Relaxed structures: MoGe2

In MoGe2, one Ge atom in 18 was replaced by Al, As or Sn. All runs used one cell of 27 atoms, in which the atoms and the lattice relaxed.

MoGe2 (I4/mmm), relaxed in HSE12:
{"group": "I4/mmm", "cell": {"a": 3.296, "c": 8.138}, "sites": [["Ge", "4e", 0, 0, 0.3387], ["Mo", "2a", 0, 0, 0]]}

Al substituting for Ge in MoGe2 (I4/mmm), 1 in 18, relaxed in r2SCAN:
{"group": "I4mm", "cell": {"a": 9.938, "c": 8.214}, "sites": [["Al", "2a", 0, 0, 0.0009], ["Ge", "2a", 0, 0, 0.3199], ["Ge", "8c", 0.1647, 0.1647, 0.8294], ["Ge", "8c", 0.1664, 0.1664, 0.5041], ["Ge", "8d", 0, 0.3319, 0.0054], ["Ge", "8d", 0, 0.3338, 0.3294], ["Mo", "2a", 0, 0, 0.6638], ["Mo", "8c", 0.1687, 0.1687, 0.1692], ["Mo", "8d", 0, 0.3339, 0.6664]]}

Al substituting for Ge in MoGe2 (I4/mmm), 1 in 18, relaxed in PBEsol:
{"group": "I4mm", "cell": {"a": 9.879, "c": 8.2}, "sites": [["Al", "2a", 0, 0, 0.0009], ["Ge", "2a", 0, 0, 0.3205], ["Ge", "8c", 0.165, 0.165, 0.8296], ["Ge", "8c", 0.1664, 0.1664, 0.5038], ["Ge", "8d", 0, 0.332, 0.0051], ["Ge", "8d", 0, 0.3338, 0.3297], ["Mo", "2a", 0, 0, 0.664], ["Mo", "8c", 0.1687, 0.1687, 0.1692], ["Mo", "8d", 0, 0.3339, 0.6663]]}

Al substituting for Ge in MoGe2 (I4/mmm), 1 in 18, relaxed in HSE06:
{"group": "I4mm", "cell": {"a": 9.888, "c": 8.187}, "sites": [["Al", "2a", 0, 0, 0.0015], ["Ge", "2a", 0, 0, 0.3203], ["Ge", "8c", 0.1649, 0.1649, 0.829], ["Ge", "8c", 0.1664, 0.1664, 0.5042], ["Ge", "8d", 0, 0.3319, 0.0056], ["Ge", "8d", 0, 0.3339, 0.3293], ["Mo", "2a", 0, 0, 0.6636], ["Mo", "8c", 0.1687, 0.1687, 0.1692], ["Mo", "8d", 0, 0.334, 0.6663]]}

Al substituting for Ge in MoGe2 (I4/mmm), 1 in 18, relaxed in HSE12:
{"group": "I4mm", "cell": {"a": 9.867, "c": 8.166}, "sites": [["Al", "2a", 0, 0, 0.0016], ["Ge", "2a", 0, 0, 0.3205], ["Ge", "8c", 0.1649, 0.1649, 0.8289], ["Ge", "8c", 0.1664, 0.1664, 0.5042], ["Ge", "8d", 0, 0.3319, 0.0055], ["Ge", "8d", 0, 0.3339, 0.3294], ["Mo", "2a", 0, 0, 0.6634], ["Mo", "8c", 0.1687, 0.1687, 0.1692], ["Mo", "8d", 0, 0.334, 0.6663]]}

As substituting for Ge in MoGe2 (I4/mmm), 1 in 18, relaxed in r2SCAN:
{"group": "I4mm", "cell": {"a": 9.956, "c": 8.216}, "sites": [["As", "2a", 0, 0, 0.0077], ["Ge", "2a", 0, 0, 0.3346], ["Ge", "8c", 0.1668, 0.1668, 0.5055], ["Ge", "8c", 0.1683, 0.1683, 0.8274], ["Ge", "8d", 0, 0.3331, 0.3281], ["Ge", "8d", 0, 0.3342, 0.0042], ["Mo", "2a", 0, 0, 0.6691], ["Mo", "8c", 0.1652, 0.1652, 0.1649], ["Mo", "8d", 0, 0.3333, 0.6671]]}

As substituting for Ge in MoGe2 (I4/mmm), 1 in 18, relaxed in PBEsol:
{"group": "I4mm", "cell": {"a": 9.888, "c": 8.21}, "sites": [["As", "2a", 0, 0, 0.007], ["Ge", "2a", 0, 0, 0.3345], ["Ge", "8c", 0.1668, 0.1668, 0.5051], ["Ge", "8c", 0.1682, 0.1682, 0.8279], ["Ge", "8d", 0, 0.333, 0.3286], ["Ge", "8d", 0, 0.3342, 0.0038], ["Mo", "2a", 0, 0, 0.669], ["Mo", "8c", 0.1652, 0.1652, 0.165], ["Mo", "8d", 0, 0.3333, 0.667]]}

As substituting for Ge in MoGe2 (I4/mmm), 1 in 18, relaxed in HSE06:
{"group": "I4mm", "cell": {"a": 9.91, "c": 8.175}, "sites": [["As", "2a", 0, 0, 0.0077], ["Ge", "2a", 0, 0, 0.3342], ["Ge", "8c", 0.1667, 0.1667, 0.5058], ["Ge", "8c", 0.1682, 0.1682, 0.8273], ["Ge", "8d", 0, 0.3331, 0.3279], ["Ge", "8d", 0, 0.3342, 0.0044], ["Mo", "2a", 0, 0, 0.6695], ["Mo", "8c", 0.1651, 0.1651, 0.1647], ["Mo", "8d", 0, 0.3333, 0.667]]}

As substituting for Ge in MoGe2 (I4/mmm), 1 in 18, relaxed in HSE12:
{"group": "I4mm", "cell": {"a": 9.893, "c": 8.143}, "sites": [["As", "2a", 0, 0, 0.0076], ["Ge", "2a", 0, 0, 0.3341], ["Ge", "8c", 0.1667, 0.1667, 0.5058], ["Ge", "8c", 0.1683, 0.1683, 0.8273], ["Ge", "8d", 0, 0.3331, 0.3279], ["Ge", "8d", 0, 0.3342, 0.0045], ["Mo", "2a", 0, 0, 0.6696], ["Mo", "8c", 0.1651, 0.1651, 0.1647], ["Mo", "8d", 0, 0.3333, 0.667]]}

Sn substituting for Ge in MoGe2 (I4/mmm), 1 in 18, relaxed in r2SCAN:
{"group": "I4mm", "cell": {"a": 10.006, "c": 8.252}, "sites": [["Ge", "2a", 0, 0, 0.3305], ["Ge", "8c", 0.1666, 0.1666, 0.5048], ["Ge", "8c", 0.1694, 0.1694, 0.8251], ["Ge", "8d", 0, 0.3334, 0.0062], ["Ge", "8d", 0, 0.3341, 0.329], ["Mo", "2a", 0, 0, 0.66], ["Mo", "8c", 0.1691, 0.1691, 0.1707], ["Mo", "8d", 0, 0.3338, 0.6669], ["Sn", "2a", 0, 0, 0.9987]]}

Sn substituting for Ge in MoGe2 (I4/mmm), 1 in 18, relaxed in PBEsol:
{"group": "I4mm", "cell": {"a": 9.94, "c": 8.245}, "sites": [["Ge", "2a", 0, 0, 0.3309], ["Ge", "8c", 0.1666, 0.1666, 0.5043], ["Ge", "8c", 0.1694, 0.1694, 0.8256], ["Ge", "8d", 0, 0.3334, 0.0057], ["Ge", "8d", 0, 0.3341, 0.3295], ["Mo", "2a", 0, 0, 0.6604], ["Mo", "8c", 0.1691, 0.1691, 0.1706], ["Mo", "8d", 0, 0.3337, 0.6668], ["Sn", "2a", 0, 0, 0.9988]]}

Sn substituting for Ge in MoGe2 (I4/mmm), 1 in 18, relaxed in HSE06:
{"group": "I4mm", "cell": {"a": 9.958, "c": 8.216}, "sites": [["Ge", "2a", 0, 0, 0.3302], ["Ge", "8c", 0.1665, 0.1665, 0.5051], ["Ge", "8c", 0.1695, 0.1695, 0.8249], ["Ge", "8d", 0, 0.3335, 0.0063], ["Ge", "8d", 0, 0.3341, 0.3288], ["Mo", "2a", 0, 0, 0.6601], ["Mo", "8c", 0.169, 0.169, 0.1705], ["Mo", "8d", 0, 0.3338, 0.6669], ["Sn", "2a", 0, 0, 0.9989]]}

Sn substituting for Ge in MoGe2 (I4/mmm), 1 in 18, relaxed in HSE12:
{"group": "I4mm", "cell": {"a": 9.937, "c": 8.195}, "sites": [["Ge", "2a", 0, 0, 0.3302], ["Ge", "8c", 0.1665, 0.1665, 0.5052], ["Ge", "8c", 0.1695, 0.1695, 0.8249], ["Ge", "8d", 0, 0.3335, 0.0064], ["Ge", "8d", 0, 0.3341, 0.3288], ["Mo", "2a", 0, 0, 0.6601], ["Mo", "8c", 0.169, 0.169, 0.1705], ["Mo", "8d", 0, 0.3338, 0.6669], ["Sn", "2a", 0, 0, 0.999]]}
